Monoclinic CoPtPd6Si8 from first principles

CoPtPd6Si8 was derived from CoPtNi6Si8 (Pm; itself made from NiSi by substitution) by replacing Ni by Pd.

Method
VASP relaxed the cell in PBEsol, with PBE PAW potentials (Si, Co, Pd, Pt), a 450 eV cutoff, Gaussian smearing of 0.1 eV. A copy was also relaxed with the machine-learned potential MACE-MPA-0.

Computing times, on virtual CPUs of a shared Intel Xeon server
Method | k-points | One run
PBEsol (VASP) | 5×9×3 | 3.4 min on 2 CPUs
r2SCAN (VASP) | 5×9×3 | 4.9 min on 4 CPUs
MACE-MPA-0 | n/a | under 1 s on 1 CPU
One run is the wall time to compute the 16-atom cell from scratch, at fixed geometry with those k-points, plus any analysis of its bands, orbitals and charges, which differs between methods.

The properties listed below are for a state with no moment on Co. The density of states is a broadened average over interpolated bands, and can be 20% or more from the value at the Fermi level itself.

Properties
Property | PBEsol | MACE-MPA-0
Formation energy (eV/atom) | −0.641 | −0.560
Volume per atom (Å³) | 14.17 | 14.39
Bulk modulus (GPa) | n/a | 157
Density of states within 0.4 eV of E_F (states/eV per atom) | 0.27 | n/a

It has no band gap in PBEsol.

Stability
At 0 K, MACE-MPA-0 finds no imaginary vibration in a supercell of 32 atoms.

Structure
The crystal is monoclinic (Pm). Its primitive cell in extended XYZ format, in Å:
16
Lattice="0 5.9993 0.005 3.4308 0 0 0 0.0358 -11.0174" pbc="T T T"
Si 0 3.428 -4.432
Si 1.715 2.432 -1.147
Si 0 5.65 -1.86
Si 1.715 0.594 -3.63
Si 0 3.471 -10.08
Si 1.715 2.589 -6.463
Si 0 5.559 -7.229
Si 1.715 0.465 -9.261
Co 0 1.841 -2.731
Pd 1.715 4.135 -2.764
Pd 1.715 4.835 -0.064
Pd 0 1.189 -5.437
Pd 1.715 4.155 -8.304
Pd 0 1.881 -8.224
Pd 0 1.172 -11.009
Pt 1.715 4.886 -5.465